Relaxed structures: Ba2CaRuSe6

Biaxial strain was applied to Ba2CaRuSe6 in the (001) plane. Positive strain is tensile. Indices refer to the conventional cell of the ordered crystal (I4/m). The atoms and the rest of the lattice relaxed, so that the only stress is the imposed one.

Ba2CaRuSe6 (I4/m), spin-polarized, unstable to distortion according to a learned potential, relaxed in PBEsol (GPAW):
{"group": "I4/m", "cell": {"a": 6.718, "c": 11.863}, "sites": [["Ba", "4d", 0, 0.5, 0.25], ["Ca", "2a", 0, 0, 0], ["Ru", "2b", 0, 0, 0.5], ["Se", "4e", 0, 0, 0.2744], ["Se", "8h", 0.1128, 0.6507, 0.5]]}

Ba2CaRuSe6 (I4/m), -2.4% biaxial strain in the (001) plane, spin-polarized, relaxed in r2SCAN (VASP):
{"group": "I4/m", "cell": {"a": 6.605, "c": 12.224}, "sites": [["Ba", "4d", 0, 0.5, 0.25], ["Ca", "2a", 0, 0, 0], ["Ru", "2b", 0, 0, 0.5], ["Se", "4e", 0, 0, 0.274], ["Se", "8h", 0.1133, 0.6463, 0.5]]}

Ba2CaRuSe6 (I4/m), -2.4% biaxial strain in the (001) plane, spin-polarized, relaxed in PBEsol (GPAW):
{"group": "I4/m", "cell": {"a": 6.556, "c": 12.017}, "sites": [["Ba", "4d", 0, 0.5, 0.25], ["Ca", "2a", 0, 0, 0], ["Ru", "2b", 0, 0, 0.5], ["Se", "4e", 0, 0, 0.2764], ["Se", "8h", 0.1149, 0.6484, 0.5]]}

Ba2CaRuSe6 (I4/m), -1.2% biaxial strain in the (001) plane, spin-polarized, relaxed in r2SCAN (VASP):
{"group": "I4/m", "cell": {"a": 6.686, "c": 12.151}, "sites": [["Ba", "4d", 0, 0.5, 0.25], ["Ca", "2a", 0, 0, 0], ["Ru", "2b", 0, 0, 0.5], ["Se", "4e", 0, 0, 0.2726], ["Se", "8h", 0.1121, 0.647, 0.5]]}

Ba2CaRuSe6 (I4/m), -1.2% biaxial strain in the (001) plane, spin-polarized, relaxed in PBEsol (GPAW):
{"group": "I4/m", "cell": {"a": 6.637, "c": 11.94}, "sites": [["Ba", "4d", 0, 0.5, 0.25], ["Ca", "2a", 0, 0, 0], ["Ru", "2b", 0, 0, 0.5], ["Se", "4e", 0, 0, 0.2753], ["Se", "8h", 0.1139, 0.6494, 0.5]]}

Ba2CaRuSe6 (I4/m), +1.2% biaxial strain in the (001) plane, spin-polarized, relaxed in r2SCAN (VASP):
{"group": "I4/m", "cell": {"a": 6.849, "c": 12.01}, "sites": [["Ba", "4d", 0, 0.5, 0.25], ["Ca", "2a", 0, 0, 0], ["Ru", "2b", 0, 0, 0.5], ["Se", "4e", 0, 0, 0.2704], ["Se", "8h", 0.1096, 0.6485, 0.5]]}

Ba2CaRuSe6 (I4/m), +1.2% biaxial strain in the (001) plane, spin-polarized, relaxed in PBEsol (GPAW):
{"group": "I4/m", "cell": {"a": 6.798, "c": 11.78}, "sites": [["Ba", "4d", 0, 0.5, 0.25], ["Ca", "2a", 0, 0, 0], ["Ru", "2b", 0, 0, 0.5], ["Se", "4e", 0, 0, 0.2739], ["Se", "8h", 0.1126, 0.6524, 0.5]]}

Ba2CaRuSe6 (I4/m), +2.4% biaxial strain in the (001) plane, spin-polarized, relaxed in r2SCAN (VASP):
{"group": "I4/m", "cell": {"a": 6.93, "c": 11.896}, "sites": [["Ba", "4d", 0, 0.5, 0.25], ["Ca", "2a", 0, 0, 0], ["Ru", "2b", 0, 0, 0.5], ["Se", "4e", 0, 0, 0.2712], ["Se", "8h", 0.1077, 0.6511, 0.5]]}

Ba2CaRuSe6 (I4/m), +2.4% biaxial strain in the (001) plane, spin-polarized, relaxed in PBEsol (GPAW):
{"group": "I4/m", "cell": {"a": 6.879, "c": 11.697}, "sites": [["Ba", "4d", 0, 0.5, 0.25], ["Ca", "2a", 0, 0, 0], ["Ru", "2b", 0, 0, 0.5], ["Se", "4e", 0, 0, 0.2734], ["Se", "8h", 0.1118, 0.6542, 0.5]]}

Ba2CaRuSe6 (I4/m), +2.4% biaxial strain in the (001) plane, other dimensions held, spin-polarized, relaxed in r2SCAN (VASP):
{"group": "I4/m", "cell": {"a": 6.93, "c": 12.08}, "sites": [["Ba", "4d", 0, 0.5, 0.25], ["Ca", "2a", 0, 0, 0], ["Ru", "2b", 0, 0, 0.5], ["Se", "4e", 0, 0, 0.2732], ["Se", "8h", 0.1075, 0.6503, 0.5]]}

Ba2CaRuSe6 (I4/m), +2.4% biaxial strain in the (001) plane, other dimensions held, spin-polarized, relaxed in PBEsol (GPAW):
{"group": "I4/m", "cell": {"a": 6.879, "c": 11.864}, "sites": [["Ba", "4d", 0, 0.5, 0.25], ["Ca", "2a", 0, 0, 0], ["Ru", "2b", 0, 0, 0.5], ["Se", "4e", 0, 0, 0.2754], ["Se", "8h", 0.111, 0.6534, 0.5]]}
